Crystal record: FeCoHfSi2 (Pbcm)

The starting structure is that of Fe2HfSi2 (Pbcm), with the Fe on one of its sites replaced by Co.

VASP relaxed the atoms and the lattice in PBE, with PBE PAW potentials (Si, Fe_pv, Co, Hf_pv), a 520 eV cutoff, Gaussian smearing of 0.1 eV and 4×4×5 k-points along the computed cell's own vectors. The spins are collinear and spin–orbit coupling is left out, so no moment has an orbital part. An atom's moment is the part within a sphere round it, so the atoms' moments needn't add up to the cell's.

Computing times, on virtual CPUs of a shared Intel Xeon server
Method | k-points | Work | Runs | Total CPU time
PBE (VASP) | 4×4×5 | 1 cell of 20 atoms, relaxed | 5 | 3.2 h
A total includes any relaxation, mostly from another method's geometry, and further runs for band edges, spin states, other properties or references, whose cells and meshes can differ.

The PBE formation energy is against the pure elements, each relaxed by the same method, and has no fitted corrections. In a test on known compounds, such values lay typically 0.05 eV per atom from measured enthalpies, and over 0.18 in one case of ten. It doesn't show whether the crystal is stable against other compounds.

Net spin moment of the 20-atom cell: PBE gives 0.00 μB
Formation energy: PBE gives −0.687 eV/atom
Volume: PBE gives 13.03 Å³ per atom

In PBE the state given has no atom with a moment of 0.1 μB or more, and no gap or one of under 0.1 eV. Its spins started with sizes of 3 μB on Fe and 2.5 μB on Co. The crystal was first relaxed from a start with parallel spins, and two other patterns of signs were then tried at that geometry. Both ended with much the same moments as the first. An order that wasn't tried may lie lower. The relaxation kept the symmetry of the atoms and their starting spins. Any distortions of under 0.02 Å were then averaged out.

The crystal is orthorhombic, Pbcm (No. 57), with a = 7.387 Å, b = 6.964 Å, c = 5.064 Å. These and the sites are of the conventional cell, and the computed one has 20 atoms.

Element | Site | Position | Spin moment in PBE (μB)
Si | 4d | 0.4134, 0.4527, 1/4 | 0.00
Si | 4c | 0.0610, 3/4, 0 | 0.00
Fe | 4d | 0.1059, 0.4799, 1/4 | 0.00
Co | 4c | 0.6034, 1/4, 0 | 0.00
Hf | 4d | 0.2480, 0.0933, 1/4 | 0.00